Relaxed structures from a DFT study of Ge on Al's site in AlP (F-43m)

They can include metastable forms and reference structures, such as a clean host or a free molecule. Learned potentials proposed many of the starting structures, and made any amorphous part.

A periodic cell (Al26GeP27, charge +1), relaxed in r2SCAN:
54
Lattice="-8.2175 0 8.2175 0 8.2175 8.2175 -8.2175 8.2175 0" pbc="T T T"
Al -2.756 2.756 0.025
Al -5.469 5.468 0.031
Al -2.746 0.023 2.749
Al -5.473 2.734 2.744
Al -8.185 5.467 2.749
Al -2.741 5.468 2.744
Al -0.025 2.754 2.755
Al -5.463 8.184 2.755
P -4.107 4.104 4.11
P -6.846 6.849 4.121
P -9.582 9.586 4.117
Al -5.469 0.022 5.47
Al -8.192 2.756 5.461
Al -10.954 5.488 5.482
Al -5.473 5.469 5.478
Al -0.029 5.468 5.47
Al -8.216 8.216 5.489
Al -2.756 8.186 5.461
Al -10.958 10.953 5.477
Al -5.485 10.955 5.485
P -9.586 6.85 6.849
P -4.117 6.851 6.849
P -6.847 9.588 6.849
P -9.585 12.317 6.849
P -6.851 4.117 6.852
P -12.32 9.585 6.853
Ge -8.219 0.019 8.215
Al -5.463 2.753 8.194
Al -8.217 5.487 8.218
Al -2.746 5.468 8.19
Al -10.947 8.216 8.219
Al -5.487 8.216 8.218
Al -8.216 10.946 8.219
P -9.584 4.117 9.584
P -12.315 6.849 9.589
P -6.848 6.851 9.587
P -15.059 9.588 9.594
P -9.586 9.588 9.586
P -4.114 9.585 9.584
P -12.322 12.335 9.595
P -6.846 12.316 9.588
P -9.576 15.071 9.579
Al -8.218 8.216 10.947
Al -10.95 10.954 10.949
Al -5.481 5.487 10.954
P -9.587 6.851 12.316
P -12.328 9.601 12.325
P -6.852 9.585 12.32
P -15.058 12.335 12.331
P -9.596 12.335 12.321
P -12.326 15.066 12.326
P -9.595 9.593 15.056
P -12.331 12.336 15.057
P -15.075 15.072 15.076

A periodic cell (Al26GeP27, charge -1), relaxed in r2SCAN:
54
Lattice="-8.2175 0 8.2175 0 8.2175 8.2175 -8.2175 8.2175 0" pbc="T T T"
Al -2.685 2.69 0.027
Ge -8.081 8.043 0.137
Al -5.503 2.796 2.716
P -4.117 4.148 4.098
P -6.863 6.879 4.093
P -9.611 9.621 4.107
Al -5.439 0.014 5.425
Al -8.187 2.692 5.533
Al -2.733 2.783 5.482
Al -5.491 5.509 5.469
Al -8.233 8.246 5.468
Al -2.689 8.204 5.532
Al -5.46 10.949 5.492
P -6.838 4.136 6.849
P -9.587 6.867 6.847
P -12.323 9.624 6.825
P -9.587 12.391 6.849
P -4.118 6.858 6.861
P -6.858 9.601 6.859
Al -5.474 2.76 8.217
Al -8.214 5.491 8.222
Al -10.964 8.246 8.202
Al -5.478 8.231 8.234
Al -8.225 10.995 8.211
Al -2.771 5.489 8.26
P -9.587 4.133 9.596
P -6.837 6.849 9.598
P -12.339 6.879 9.572
P -9.577 9.601 9.58
P -4.128 9.619 9.605
P -15.014 9.7 9.632
P -12.321 12.308 9.599
P -6.868 12.402 9.564
P -9.755 15.034 9.717
Al -10.962 5.51 10.945
Al -8.216 2.757 10.959
Al -8.201 8.231 10.958
Al -2.796 8.228 10.994
Al -13.688 8.251 10.963
Al -10.944 10.953 10.976
Al -13.684 13.682 10.971
Al -8.267 13.708 10.981
P -9.574 6.86 12.321
P -6.829 9.617 12.307
P -15.056 12.305 12.336
P -12.322 15.053 12.333
P -12.286 9.574 12.367
P -9.567 12.289 12.374
Al -16.393 13.708 13.668
Al -10.952 13.684 13.7
P -14.934 15.04 14.902
P -12.28 12.289 15.084
P -9.496 9.517 15.154
Al -13.67 13.709 16.385

A periodic cell (Al26GeP27, atomic moments summing to 0.4 μB), relaxed in r2SCAN:
54
Lattice="-8.2175 0 8.2175 0 8.2175 8.2175 -8.2175 8.2175 0" pbc="T T T"
Al -2.735 2.733 0.024
Al -0.02 2.741 2.74
Al -5.483 2.755 2.735
Al -5.477 8.204 2.74
Al -2.768 0.007 2.764
Al -8.224 5.475 2.753
P -4.108 4.121 4.109
P -6.855 6.855 4.11
P -9.596 9.595 4.115
Al -5.453 0.008 5.45
Al -8.192 2.733 5.483
Al -2.734 2.752 5.483
Al -5.479 5.483 5.477
Al -8.224 8.223 5.481
Al -2.735 8.2 5.483
Al -5.479 10.948 5.482
P -6.848 4.123 6.849
P -9.591 6.848 6.843
P -12.32 9.595 6.84
P -4.114 6.854 6.854
P -6.852 9.59 6.852
P -9.583 12.349 6.853
Al -5.476 2.741 8.197
Al -13.682 5.475 8.21
Al -8.217 5.488 8.217
Al -2.757 5.475 8.225
Al -10.952 8.223 8.21
Al -5.482 8.221 8.225
Al -8.218 10.965 8.217
Ge -8.204 16.387 8.232
P -9.586 4.122 9.586
P -6.844 6.847 9.591
P -12.324 6.855 9.579
P -15.059 9.615 9.592
P -9.582 9.591 9.583
P -4.119 9.596 9.595
P -12.328 12.315 9.59
P -6.853 12.35 9.581
P -9.65 15.061 9.643
Al -10.958 5.482 10.955
Al -8.211 8.221 10.953
Al -10.953 10.948 10.956
Al -13.695 13.687 10.959
P -9.582 6.854 12.321
P -12.323 9.581 12.33
P -6.84 9.595 12.316
P -15.065 12.314 12.325
P -9.585 12.312 12.333
P -12.327 15.052 12.326
Al -8.212 5.476 13.68
Al -10.957 13.687 13.694
P -15.01 15.063 15.003
P -9.58 9.595 15.073
P -12.319 12.312 15.067

A periodic cell (Al63GeP64, charge +1), relaxed in r2SCAN:
128
Lattice="-10.9567 0 10.9567 0 10.9567 10.9567 -10.9567 10.9567 0" pbc="T T T"
Al -2.751 2.752 0.026
Al -5.479 5.479 0.006
Al -8.206 8.205 0.028
Al -2.748 0.027 2.748
Al -5.483 2.743 2.743
Al -8.212 5.472 2.744
Al -2.745 5.482 2.745
Al -5.473 8.21 2.745
Al -0.027 2.751 2.751
Al -10.928 8.205 2.751
Al -8.203 10.928 2.753
P -4.109 4.108 4.109
P -6.847 6.846 4.109
P -9.587 9.588 4.118
P -12.324 12.325 4.116
Al -5.478 0.006 5.478
Al -8.213 2.743 5.473
Al -2.743 2.743 5.484
Al -10.949 5.478 5.478
Al -5.478 5.475 5.479
Al -0.007 5.478 5.478
Al -13.694 8.222 5.481
Al -8.211 8.21 5.483
Al -2.745 8.21 5.473
Al -5.479 10.948 5.478
Al -10.956 10.956 5.493
Al -8.219 13.696 5.484
P -6.847 4.108 6.847
P -4.109 6.846 6.847
P -6.85 9.588 6.85
P -9.585 12.328 6.85
P -9.587 6.851 6.85
P -12.327 9.587 6.851
P -15.063 12.326 6.85
P -12.325 15.063 6.851
Al -8.209 0.026 8.208
Al -5.473 2.743 8.213
Al -10.93 2.752 8.205
Al -13.696 5.485 8.217
Al -8.211 5.482 8.212
Al -2.744 5.472 8.213
Al -16.433 8.221 8.219
Al -10.954 8.22 8.22
Al -5.483 8.211 8.211
Al -0.028 8.205 8.205
Al -2.754 10.929 8.203
Al -13.693 10.958 8.221
Al -8.22 10.955 8.22
Al -10.958 13.692 8.221
Al -5.485 13.697 8.218
Al -8.221 16.432 8.219
P -9.589 4.118 9.588
P -12.328 6.852 9.585
P -6.85 6.851 9.587
P -15.063 9.587 9.586
P -9.588 9.589 9.587
P -4.118 9.589 9.587
P -17.798 12.325 9.589
P -12.325 12.326 9.588
P -6.85 12.329 9.585
P -15.063 15.063 9.588
P -9.586 15.064 9.586
P -12.325 17.797 9.588
Al -8.206 2.751 10.93
Al -5.478 5.478 10.95
Al -2.751 8.206 10.928
Ge -10.958 0.005 10.956
Al -10.957 5.493 10.956
Al -13.693 8.22 10.958
Al -8.22 8.22 10.954
Al -16.421 10.956 10.957
Al -10.957 10.957 10.956
Al -5.493 10.957 10.956
Al -13.693 13.692 10.955
Al -8.22 13.692 10.958
Al -10.957 16.42 10.957
P -12.325 4.118 12.325
P -15.063 6.851 12.326
P -9.586 6.852 12.327
P -17.796 9.588 12.326
P -12.326 9.589 12.325
P -6.851 9.587 12.326
P -20.55 12.317 12.321
P -15.063 12.328 12.328
P -9.588 12.326 12.325
P -4.116 12.326 12.324
P -17.81 15.062 12.328
P -12.327 15.063 12.327
P -6.85 15.063 12.325
P -15.06 17.811 12.327
P -9.588 17.797 12.325
P -12.314 20.552 12.315
Al -8.219 5.484 13.694
Al -10.959 8.22 13.693
Al -5.481 8.221 13.694
Al -13.693 10.955 13.693
Al -8.22 10.958 13.692
Al -16.43 13.696 13.694
Al -10.955 13.692 13.692
Al -13.694 16.432 13.693
P -12.327 6.851 15.063
P -15.063 9.588 15.063
P -9.587 9.587 15.062
P -17.809 12.332 15.061
P -12.328 12.328 15.062
P -6.85 12.326 15.062
P -20.541 15.062 15.06
P -15.066 15.07 15.065
P -9.588 15.063 15.062
P -17.805 17.808 15.065
P -12.329 17.811 15.06
P -15.059 20.545 15.059
Al -8.22 8.221 16.431
Al -10.957 10.957 16.42
Al -13.695 13.696 16.428
Al -16.436 16.439 16.434
P -12.326 9.589 17.795
P -15.062 12.332 17.807
P -9.589 12.326 17.797
P -17.805 15.07 17.804
P -12.33 15.062 17.808
P -20.542 17.811 17.809
P -15.067 17.809 17.803
P -17.811 20.545 17.81
P -12.322 12.319 20.548
P -15.061 15.063 20.54
P -17.81 17.811 20.541
P -20.556 20.552 20.555

A periodic cell (Al63GeP64, atomic moments summing to 0.4 μB), relaxed in r2SCAN:
128
Lattice="-10.9567 0 10.9567 0 10.9567 10.9567 -10.9567 10.9567 0" pbc="T T T"
Al -2.739 2.736 0.022
Al -5.487 2.745 2.744
Al -0.019 2.743 2.742
Al -8.22 5.487 2.736
Al -2.745 5.485 2.743
Al -8.214 10.946 2.742
Al -2.763 0.003 2.758
Al -10.965 8.208 2.757
P -4.112 4.113 4.109
P -6.849 6.855 4.108
P -9.594 9.591 4.11
P -12.339 12.332 4.112
Al -8.213 2.745 5.469
Al -2.745 2.746 5.486
Al -5.479 5.482 5.478
Al -8.221 8.218 5.478
Al -10.968 10.96 5.479
Al -5.476 10.954 5.48
Al -8.223 13.69 5.481
Al -10.955 16.426 5.477
P -6.848 4.113 6.845
P -9.592 6.849 6.845
P -4.11 6.855 6.846
P -12.332 9.586 6.845
P -6.851 9.589 6.848
P -15.069 12.329 6.844
P -9.593 12.323 6.849
P -12.329 15.071 6.851
Al -8.199 0.003 8.195
Al -10.934 2.736 8.218
Al -5.47 2.747 8.211
Al -13.689 5.47 8.224
Al -8.213 5.485 8.212
Al -2.74 5.486 8.217
Al -10.96 8.219 8.216
Al -5.483 8.216 8.218
Al -2.74 10.937 8.217
Al -13.7 10.957 8.213
Al -8.222 10.955 8.22
Al -10.96 13.698 8.217
Al -5.481 13.688 8.223
Al -8.214 16.425 8.213
P -9.581 4.118 9.582
P -12.323 6.848 9.59
P -6.847 6.848 9.592
P -15.068 9.586 9.582
P -9.59 9.586 9.589
P -4.116 9.588 9.591
P -17.801 12.333 9.574
P -12.329 12.327 9.584
P -6.852 12.322 9.592
P -15.062 15.072 9.585
P -9.59 15.069 9.587
P -12.327 17.82 9.587
Al -8.214 2.742 10.938
Al -19.156 8.208 10.948
Al -16.435 10.96 10.945
Al -10.956 5.475 10.957
Al -13.697 8.219 10.953
Al -8.218 8.217 10.959
Al -2.762 8.208 10.96
Al -10.958 10.959 10.955
Al -5.482 10.956 10.967
Al -13.696 13.698 10.954
Al -8.22 13.697 10.958
Al -16.436 16.426 10.96
Al -10.959 16.441 10.954
Al -5.474 16.424 10.954
Ge -10.949 21.886 10.965
P -12.332 4.118 12.332
P -15.068 6.849 12.32
P -9.589 6.846 12.324
P -17.803 9.59 12.319
P -12.324 9.586 12.323
P -6.847 9.584 12.332
P -15.064 12.323 12.32
P -9.586 12.326 12.327
P -4.117 12.33 12.336
P -20.531 12.357 12.339
P -17.808 15.056 12.325
P -12.326 15.069 12.324
P -6.853 15.071 12.326
P -15.071 17.795 12.331
P -9.592 17.82 12.321
P -12.384 20.521 12.374
Al -8.223 5.468 13.69
Al -16.435 8.217 13.692
Al -10.954 8.217 13.695
Al -13.694 10.955 13.691
Al -8.215 10.957 13.699
Al -16.432 13.69 13.691
Al -10.956 13.697 13.693
Al -13.701 16.425 13.699
Al -16.433 19.17 13.702
P -12.322 6.848 15.066
P -15.065 9.589 15.062
P -9.582 9.584 15.066
P -17.806 12.327 15.064
P -12.321 12.322 15.062
P -6.844 12.326 15.069
P -20.545 15.056 15.062
P -15.069 15.058 15.071
P -9.587 15.071 15.06
P -17.811 17.798 15.06
P -12.332 17.793 15.072
P -15.072 20.543 15.072
Al -13.696 8.216 16.43
Al -10.946 10.956 16.431
Al -13.69 13.688 16.433
Al -16.436 16.435 16.434
Al -10.959 16.424 16.44
Al -19.169 19.171 16.438
Al -13.703 19.171 16.435
Al -16.433 21.906 16.437
P -12.322 9.588 17.797
P -15.06 12.326 17.811
P -9.576 12.33 17.796
P -17.8 15.058 17.801
P -12.326 15.051 17.813
P -20.539 17.794 17.799
P -15.061 17.795 17.809
P -17.798 20.543 17.798
Al -10.953 8.208 19.152
Al -16.434 19.171 19.167
P -12.331 12.339 20.539
P -15.057 15.051 20.544
P -17.798 17.794 20.537
P -20.496 20.521 20.487

A periodic cell (Al26GeP27, charge +1), relaxed in HSE06:
54
Lattice="-8.2175 0 8.2175 0 8.2175 8.2175 -8.2175 8.2175 0" pbc="T T T"
Al -2.753 2.753 0.023
Al -5.471 5.469 0.03
Al -2.746 0.022 2.748
Al -5.473 2.736 2.743
Al -8.187 5.469 2.748
Al -2.741 5.47 2.742
Al -0.023 2.75 2.754
Al -5.465 8.188 2.754
P -4.107 4.107 4.11
P -6.845 6.848 4.117
P -9.583 9.586 4.115
Al -5.47 0.023 5.471
Al -2.741 2.735 5.477
Al -8.193 2.752 5.464
Al -10.954 5.486 5.481
Al -5.474 5.469 5.478
Al -0.027 5.469 5.472
Al -8.215 8.215 5.487
Al -2.753 8.189 5.464
Al -5.485 10.956 5.484
P -4.114 6.849 6.847
P -9.586 6.851 6.848
P -6.847 9.589 6.849
P -9.587 12.32 6.849
P -6.85 4.114 6.851
P -12.321 9.586 6.852
Ge -8.219 0.013 8.216
Al -5.464 2.75 8.195
Al -8.217 5.485 8.218
Al -2.745 5.469 8.191
Al -10.949 8.215 8.22
Al -5.484 8.216 8.217
Al -8.216 10.948 8.218
P -9.584 4.113 9.585
P -12.32 6.849 9.589
P -6.848 6.851 9.586
P -15.068 9.581 9.585
P -9.587 9.589 9.588
P -4.112 9.587 9.584
P -12.323 12.334 9.591
P -6.847 12.319 9.589
P -9.57 15.079 9.574
Al -5.48 5.486 10.954
Al -8.219 8.216 10.95
Al -10.951 10.956 10.95
P -9.589 6.849 12.32
P -12.327 9.599 12.325
P -6.851 9.587 12.321
P -15.061 12.335 12.329
P -9.591 12.335 12.322
P -12.326 15.069 12.327
P -9.586 9.584 15.067
P -12.331 12.336 15.06
P -15.08 15.079 15.081

A periodic cell (Al26GeP27, net moment 1 μB), relaxed in HSE06:
54
Lattice="-8.2175 0 8.2175 0 8.2175 8.2175 -8.2175 8.2175 0" pbc="T T T"
Al -2.726 2.726 0.022
Al -0.018 2.738 2.733
Al -2.747 5.489 2.746
Al -5.473 8.204 2.742
P -4.108 4.106 4.106
P -6.86 6.857 4.109
P -9.599 9.598 4.106
Al -5.454 0.002 5.453
Al -8.192 2.73 5.49
Al -5.472 5.487 5.467
Al -8.231 8.226 5.478
Al -2.737 8.197 5.482
Al -10.944 10.972 5.489
Al -5.479 10.95 5.484
P -6.838 4.127 6.841
P -9.588 6.847 6.847
P -12.326 9.6 6.836
P -4.115 6.852 6.857
P -6.853 9.587 6.852
P -9.58 12.361 6.856
Al -5.482 2.739 8.201
Al -8.217 5.479 8.218
Al -2.759 5.476 8.236
Al -10.957 8.226 8.203
Al -5.478 8.225 8.23
Al -8.219 10.966 8.216
Ge -8.2 16.38 8.236
P -9.596 4.126 9.594
P -6.845 6.846 9.587
P -12.324 6.856 9.575
P -15.058 9.606 9.592
P -9.583 9.586 9.582
P -4.115 9.601 9.6
P -12.338 12.312 9.59
P -6.858 12.362 9.573
P -9.653 15.058 9.647
Al -5.494 10.975 10.945
Al -8.204 8.223 10.954
Al -2.765 8.22 10.977
Al -10.951 10.951 10.955
Al -13.694 13.692 10.96
Al -8.234 13.692 10.974
P -9.576 6.855 12.323
P -12.321 9.586 12.331
P -6.837 9.596 12.323
P -15.064 12.31 12.316
P -9.585 12.308 12.345
P -12.326 15.058 12.325
Al -8.201 5.476 13.677
Al -10.958 13.692 13.695
P -15.007 15.063 14.999
P -9.573 9.579 15.075
P -12.307 12.307 15.069
Al -13.677 13.695 16.415

A periodic cell (Al26GeP27, charge -1), relaxed in HSE06:
54
Lattice="-8.2175 0 8.2175 0 8.2175 8.2175 -8.2175 8.2175 0" pbc="T T T"
Al -2.681 2.691 0.023
Ge -8.079 8.025 0.139
Al -5.499 2.793 2.716
Al -2.803 0.019 2.782
P -4.114 4.143 4.105
P -6.869 6.881 4.095
P -9.605 9.618 4.111
Al -5.435 0.023 5.417
Al -8.196 2.688 5.538
Al -2.726 2.78 5.489
Al -5.491 5.512 5.469
Al -8.235 8.243 5.48
Al -2.681 8.215 5.535
P -6.842 4.135 6.844
P -9.593 6.852 6.843
P -12.32 9.621 6.829
P -4.112 6.862 6.855
P -6.848 9.606 6.853
P -9.583 12.393 6.854
Al -5.475 2.759 8.213
Al -8.211 5.493 8.221
Al -10.954 8.246 8.201
Al -5.48 8.228 8.231
Al -8.223 10.991 8.211
Al -2.772 5.49 8.262
P -9.587 4.136 9.592
P -6.835 6.848 9.604
P -12.337 6.88 9.565
P -9.581 9.609 9.588
P -4.128 9.62 9.596
P -15.023 9.697 9.622
P -12.321 12.305 9.596
P -6.869 12.398 9.567
P -9.767 15.042 9.724
Al -10.966 5.509 10.945
Al -8.219 2.756 10.956
Al -13.695 8.249 10.955
Al -8.204 8.232 10.959
Al -10.947 10.957 10.985
Al -13.682 13.677 10.974
Al -8.271 13.714 10.973
P -9.578 6.858 12.322
P -6.835 9.623 12.307
P -15.061 12.304 12.334
P -12.323 15.053 12.331
P -12.292 9.565 12.364
P -9.555 12.292 12.372
Al -13.67 10.958 13.707
Al -16.391 13.71 13.669
Al -10.957 13.677 13.693
P -14.925 15.047 14.892
P -12.28 12.293 15.094
P -9.487 9.51 15.17
Al -13.678 13.712 16.383

A periodic cell (Al26GeP27, charge +1), relaxed in DD-RSH-CAM:
54
Lattice="-8.2175 0 8.2175 0 8.2175 8.2175 -8.2175 8.2175 0" pbc="T T T"
Al -2.756 2.756 0.025
Al -5.469 5.468 0.031
Al -2.746 0.023 2.749
Al -5.473 2.734 2.744
Al -8.185 5.467 2.749
Al -2.741 5.468 2.744
Al -0.025 2.754 2.755
Al -5.463 8.184 2.755
P -4.107 4.104 4.11
P -6.846 6.849 4.121
P -9.582 9.586 4.117
Al -5.469 0.022 5.47
Al -8.192 2.756 5.461
Al -10.954 5.488 5.482
Al -5.473 5.469 5.478
Al -0.029 5.468 5.47
Al -8.216 8.216 5.489
Al -2.756 8.186 5.461
Al -10.958 10.953 5.477
Al -5.485 10.955 5.485
P -9.586 6.85 6.849
P -4.117 6.851 6.849
P -6.847 9.588 6.849
P -9.585 12.317 6.849
P -6.851 4.117 6.852
P -12.32 9.585 6.853
Ge -8.219 0.019 8.215
Al -5.463 2.753 8.194
Al -8.217 5.487 8.218
Al -2.746 5.468 8.19
Al -10.947 8.216 8.219
Al -5.487 8.216 8.218
Al -8.216 10.946 8.219
P -9.584 4.117 9.584
P -12.315 6.849 9.589
P -6.848 6.851 9.587
P -15.059 9.588 9.594
P -9.586 9.588 9.586
P -4.114 9.585 9.584
P -12.322 12.335 9.595
P -6.846 12.316 9.588
P -9.576 15.071 9.579
Al -8.218 8.216 10.947
Al -10.95 10.954 10.949
Al -5.481 5.487 10.954
P -9.587 6.851 12.316
P -12.328 9.601 12.325
P -6.852 9.585 12.32
P -15.058 12.335 12.331
P -9.596 12.335 12.321
P -12.326 15.066 12.326
P -9.595 9.593 15.056
P -12.331 12.336 15.057
P -15.075 15.072 15.076

A periodic cell (Al26GeP27, charge -1), relaxed in DD-RSH-CAM:
54
Lattice="-8.2175 0 8.2175 0 8.2175 8.2175 -8.2175 8.2175 0" pbc="T T T"
Al -2.681 2.69 0.024
Ge -8.075 8.024 0.142
Al -5.5 2.793 2.716
P -4.114 4.142 4.106
P -6.87 6.882 4.096
P -9.605 9.617 4.111
Al -5.436 0.024 5.416
Al -8.194 2.687 5.538
Al -2.725 2.779 5.489
Al -5.491 5.511 5.469
Al -8.235 8.243 5.481
Al -2.682 8.213 5.534
P -6.843 4.136 6.844
P -9.593 6.852 6.843
P -12.32 9.62 6.829
P -4.113 6.862 6.855
P -6.848 9.606 6.853
P -9.583 12.393 6.855
Al -5.475 2.759 8.211
Al -8.21 5.494 8.222
Al -10.952 8.246 8.2
Al -5.481 8.228 8.232
Al -8.223 10.99 8.211
Al -2.772 5.491 8.261
P -9.587 4.137 9.591
P -6.834 6.848 9.605
P -12.336 6.881 9.564
P -9.581 9.609 9.589
P -4.129 9.62 9.596
P -15.024 9.694 9.62
P -12.32 12.305 9.595
P -6.87 12.398 9.566
P -9.761 15.048 9.719
Al -10.967 5.508 10.944
Al -8.221 2.756 10.956
Al -13.695 8.245 10.955
Al -8.204 8.232 10.958
Al -2.803 8.237 10.998
Al -10.947 10.957 10.985
Al -13.681 13.676 10.974
Al -8.268 13.715 10.972
P -9.578 6.859 12.321
P -6.836 9.624 12.306
P -15.061 12.304 12.335
P -12.323 15.054 12.331
P -12.293 9.566 12.363
P -9.554 12.293 12.372
Al -13.67 10.957 13.708
Al -16.392 13.71 13.669
Al -10.958 13.676 13.692
P -14.931 15.054 14.897
P -12.28 12.294 15.095
P -9.484 9.506 15.173
Al -13.679 13.713 16.386

A periodic cell (Al26GeP27, net moment 1 μB), relaxed in DD-RSH-CAM:
54
Lattice="-8.2175 0 8.2175 0 8.2175 8.2175 -8.2175 8.2175 0" pbc="T T T"
Al -2.726 2.725 0.023
Al -0.019 2.738 2.733
Al -2.747 5.488 2.746
Al -5.473 8.202 2.743
P -4.108 4.106 4.107
P -6.86 6.858 4.109
P -9.6 9.598 4.106
Al -5.454 0.003 5.452
Al -8.191 2.729 5.49
Al -5.472 5.486 5.466
Al -8.232 8.226 5.479
Al -2.738 8.196 5.482
Al -10.944 10.971 5.489
Al -5.479 10.95 5.485
P -6.839 4.128 6.841
P -9.588 6.847 6.847
P -12.326 9.6 6.835
P -4.115 6.852 6.858
P -6.852 9.587 6.852
P -9.58 12.361 6.856
Al -5.482 2.738 8.199
Al -8.217 5.479 8.218
Al -2.759 5.476 8.236
Al -10.956 8.226 8.203
Al -5.479 8.225 8.23
Al -8.219 10.965 8.216
Ge -8.199 16.378 8.237
P -9.596 4.127 9.594
P -6.845 6.846 9.587
P -12.323 6.856 9.575
P -15.059 9.605 9.591
P -9.583 9.586 9.582
P -4.115 9.601 9.6
P -12.338 12.312 9.59
P -6.858 12.362 9.573
P -9.652 15.062 9.646
Al -5.494 10.975 10.945
Al -8.203 8.223 10.954
Al -2.766 8.22 10.978
Al -10.95 10.951 10.954
Al -13.694 13.692 10.96
Al -8.233 13.692 10.974
P -9.576 6.856 12.322
P -12.322 9.587 12.33
P -6.836 9.597 12.323
P -15.064 12.31 12.316
P -9.584 12.307 12.345
P -12.326 15.059 12.325
Al -8.201 5.476 13.677
Al -10.959 13.692 13.694
P -15.008 15.067 15
P -9.572 9.577 15.076
P -12.307 12.307 15.069
Al -13.678 13.696 16.416
